Relaxed structures: Co4PtPd2Ni3

Hydrostatic pressure was applied to Co4PtPd2Ni3. The atoms and the lattice relaxed at each pressure.

Co4PtPd2Ni3 (P4mm), at 5 GPa, spin-polarized, relaxed in PBEsol:
{"group": "P4mm", "cell": {"a": 2.566, "c": 17.647}, "sites": [["Co", "1a", 0, 0, 0.2128], ["Co", "1a", 0, 0, 0.3975], ["Co", "1a", 0, 0, 0.6081], ["Co", "1a", 0, 0, 0.7929], ["Ni", "1b", 0.5, 0.5, 0.3055], ["Ni", "1b", 0.5, 0.5, 0.6996], ["Ni", "1b", 0.5, 0.5, 0.8826], ["Pd", "1b", 0.5, 0.5, 0.1093], ["Pd", "1b", 0.5, 0.5, 0.5028], ["Pt", "1a", 0, 0, 0.9888]]}

Co4PtPd2Ni3 (P4mm), at 5 GPa, spin-polarized, relaxed in r2SCAN:
{"group": "P4mm", "cell": {"a": 2.573, "c": 17.969}, "sites": [["Co", "1a", 0, 0, 0.2113], ["Co", "1a", 0, 0, 0.3978], ["Co", "1a", 0, 0, 0.609], ["Co", "1a", 0, 0, 0.794], ["Ni", "1b", 0.5, 0.5, 0.3047], ["Ni", "1b", 0.5, 0.5, 0.7022], ["Ni", "1b", 0.5, 0.5, 0.8822], ["Pd", "1b", 0.5, 0.5, 0.1079], ["Pd", "1b", 0.5, 0.5, 0.5034], ["Pt", "1a", 0, 0, 0.9874]]}

Co4PtPd2Ni3 (P4mm), at 10 GPa, spin-polarized, relaxed in PBEsol:
{"group": "P4mm", "cell": {"a": 2.552, "c": 17.512}, "sites": [["Co", "1a", 0, 0, 0.2131], ["Co", "1a", 0, 0, 0.3975], ["Co", "1a", 0, 0, 0.6081], ["Co", "1a", 0, 0, 0.7926], ["Ni", "1b", 0.5, 0.5, 0.3057], ["Ni", "1b", 0.5, 0.5, 0.6995], ["Ni", "1b", 0.5, 0.5, 0.8824], ["Pd", "1b", 0.5, 0.5, 0.1095], ["Pd", "1b", 0.5, 0.5, 0.5028], ["Pt", "1a", 0, 0, 0.9888]]}

Co4PtPd2Ni3 (P4mm), at 10 GPa, spin-polarized, relaxed in r2SCAN:
{"group": "P4mm", "cell": {"a": 2.557, "c": 17.817}, "sites": [["Co", "1a", 0, 0, 0.2116], ["Co", "1a", 0, 0, 0.3978], ["Co", "1a", 0, 0, 0.609], ["Co", "1a", 0, 0, 0.7938], ["Ni", "1b", 0.5, 0.5, 0.3049], ["Ni", "1b", 0.5, 0.5, 0.7019], ["Ni", "1b", 0.5, 0.5, 0.882], ["Pd", "1b", 0.5, 0.5, 0.1081], ["Pd", "1b", 0.5, 0.5, 0.5034], ["Pt", "1a", 0, 0, 0.9875]]}

Co4PtPd2Ni3 (P4mm), at 15 GPa, spin-polarized, relaxed in PBEsol:
{"group": "P4mm", "cell": {"a": 2.539, "c": 17.389}, "sites": [["Co", "1a", 0, 0, 0.2133], ["Co", "1a", 0, 0, 0.3975], ["Co", "1a", 0, 0, 0.6082], ["Co", "1a", 0, 0, 0.7925], ["Ni", "1b", 0.5, 0.5, 0.3057], ["Ni", "1b", 0.5, 0.5, 0.6995], ["Ni", "1b", 0.5, 0.5, 0.8822], ["Pd", "1b", 0.5, 0.5, 0.1096], ["Pd", "1b", 0.5, 0.5, 0.5028], ["Pt", "1a", 0, 0, 0.9887]]}

Co4PtPd2Ni3 (P4mm), at 15 GPa, spin-polarized, relaxed in r2SCAN:
{"group": "P4mm", "cell": {"a": 2.544, "c": 17.679}, "sites": [["Co", "1a", 0, 0, 0.2118], ["Co", "1a", 0, 0, 0.3978], ["Co", "1a", 0, 0, 0.609], ["Co", "1a", 0, 0, 0.7936], ["Ni", "1b", 0.5, 0.5, 0.305], ["Ni", "1b", 0.5, 0.5, 0.7017], ["Ni", "1b", 0.5, 0.5, 0.8819], ["Pd", "1b", 0.5, 0.5, 0.1083], ["Pd", "1b", 0.5, 0.5, 0.5034], ["Pt", "1a", 0, 0, 0.9876]]}

Co4PtPd2Ni3 (P4mm), at 20 GPa, spin-polarized, relaxed in PBEsol:
{"group": "P4mm", "cell": {"a": 2.527, "c": 17.277}, "sites": [["Co", "1a", 0, 0, 0.2135], ["Co", "1a", 0, 0, 0.3975], ["Co", "1a", 0, 0, 0.6082], ["Co", "1a", 0, 0, 0.7923], ["Ni", "1b", 0.5, 0.5, 0.3058], ["Ni", "1b", 0.5, 0.5, 0.6995], ["Ni", "1b", 0.5, 0.5, 0.882], ["Pd", "1b", 0.5, 0.5, 0.1097], ["Pd", "1b", 0.5, 0.5, 0.5028], ["Pt", "1a", 0, 0, 0.9887]]}

Co4PtPd2Ni3 (P4mm), at 20 GPa, spin-polarized, relaxed in r2SCAN:
{"group": "P4mm", "cell": {"a": 2.531, "c": 17.552}, "sites": [["Co", "1a", 0, 0, 0.2121], ["Co", "1a", 0, 0, 0.3978], ["Co", "1a", 0, 0, 0.6089], ["Co", "1a", 0, 0, 0.7934], ["Ni", "1b", 0.5, 0.5, 0.3051], ["Ni", "1b", 0.5, 0.5, 0.7015], ["Ni", "1b", 0.5, 0.5, 0.8817], ["Pd", "1b", 0.5, 0.5, 0.1085], ["Pd", "1b", 0.5, 0.5, 0.5034], ["Pt", "1a", 0, 0, 0.9876]]}
